Relaxed structures: Ba2La2Ag2SeS5

In Ba2La2Ag2SeS5, every La atom was replaced by Sc, Y or Lu. Each began in the structure of Ba2La2Ag2SeS5, and the atoms and the lattice relaxed within its symmetry.

Ba2Sc2Ag2SeS5 (Cm), relaxed in PBEsol:
{"group": "Cm", "cell": {"a": 16.942, "b": 3.908, "c": 8.358, "beta": 101.73}, "sites": [["Ag", "2a", 0.0231, 0, 0.7109], ["Ag", "2a", 0.4771, 0.5, 0.2901], ["Ba", "2a", 0.1361, 0.5, 0.0658], ["Ba", "2a", 0.3634, 0, 0.9249], ["S", "2a", 0.1778, 0, 0.7947], ["S", "2a", 0.3222, 0.5, 0.6211], ["S", "2a", 0.3236, 0.5, 0.2087], ["S", "2a", 0.4991, 0, 0.5042], ["S", "2a", 0.4994, 0.5, 0.9983], ["Sc", "2a", 0.1658, 0.5, 0.5875], ["Sc", "2a", 0.3394, 0, 0.4213], ["Se", "2a", 0.173, 0, 0.3726]]}

Ba2Y2Ag2SeS5 (Cm), relaxed in PBEsol:
{"group": "Cm", "cell": {"a": 17.349, "b": 4.041, "c": 8.475, "beta": 102.8}, "sites": [["Ag", "2a", 0.0231, 0, 0.7098], ["Ag", "2a", 0.478, 0.5, 0.2907], ["Ba", "2a", 0.1334, 0.5, 0.063], ["Ba", "2a", 0.3653, 0, 0.928], ["S", "2a", 0.0005, 0.5, 0.5055], ["S", "2a", 0.1779, 0, 0.8081], ["S", "2a", 0.325, 0.5, 0.1967], ["S", "2a", 0.3254, 0.5, 0.6314], ["S", "2a", 0.499, 0.5, 0.9965], ["Se", "2a", 0.1694, 0, 0.3612], ["Y", "2a", 0.1638, 0.5, 0.5894], ["Y", "2a", 0.3392, 0, 0.4197]]}

Ba2Lu2Ag2SeS5 (Cm), relaxed in PBEsol:
{"group": "Cm", "cell": {"a": 17.171, "b": 3.987, "c": 8.451, "beta": 102.54}, "sites": [["Ag", "2a", 0.0218, 0, 0.7105], ["Ag", "2a", 0.479, 0.5, 0.29], ["Ba", "2a", 0.1347, 0.5, 0.0633], ["Ba", "2a", 0.3645, 0, 0.9279], ["Lu", "2a", 0.1638, 0.5, 0.5877], ["Lu", "2a", 0.3395, 0, 0.4215], ["S", "2a", 0.0003, 0.5, 0.5052], ["S", "2a", 0.1777, 0, 0.802], ["S", "2a", 0.3242, 0.5, 0.6282], ["S", "2a", 0.3248, 0.5, 0.2025], ["S", "2a", 0.4992, 0.5, 0.997], ["Se", "2a", 0.1705, 0, 0.3643]]}

Ba2Y2Ag2SeS5 (Cm), held on the lattice of Ba2La2Ag2SeS5, relaxed in r2SCAN:
{"group": "Cm", "cell": {"a": 18.124, "b": 4.244, "c": 8.746, "beta": 103.98}, "sites": [["Ag", "2a", 0.0193, 0, 0.7074], ["Ag", "2a", 0.4807, 0.5, 0.2923], ["Ba", "2a", 0.1317, 0.5, 0.0591], ["Ba", "2a", 0.3664, 0, 0.9318], ["S", "2a", 0.0004, 0.5, 0.5066], ["S", "2a", 0.1756, 0, 0.7987], ["S", "2a", 0.3232, 0.5, 0.6298], ["S", "2a", 0.3281, 0.5, 0.2071], ["S", "2a", 0.4987, 0.5, 0.9956], ["Se", "2a", 0.1719, 0, 0.3625], ["Y", "2a", 0.1648, 0.5, 0.5856], ["Y", "2a", 0.3392, 0, 0.4235]]}

Ba2Y2Ag2SeS5 (Cm), held on the lattice of Ba2La2Ag2SeS5, relaxed in PBEsol:
{"group": "Cm", "cell": {"a": 17.861, "b": 4.195, "c": 8.56, "beta": 104.01}, "sites": [["Ag", "2a", 0.0237, 0, 0.7072], ["Ag", "2a", 0.475, 0.5, 0.2928], ["Ba", "2a", 0.1335, 0.5, 0.0691], ["Ba", "2a", 0.3689, 0, 0.9401], ["S", "2a", 0.0014, 0, 0.0046], ["S", "2a", 0.173, 0, 0.7963], ["S", "2a", 0.1768, 0, 0.3691], ["S", "2a", 0.3236, 0.5, 0.1977], ["S", "2a", 0.4994, 0, 0.4937], ["Se", "2a", 0.3284, 0.5, 0.6387], ["Y", "2a", 0.1606, 0.5, 0.5769], ["Y", "2a", 0.3358, 0, 0.4137]]}
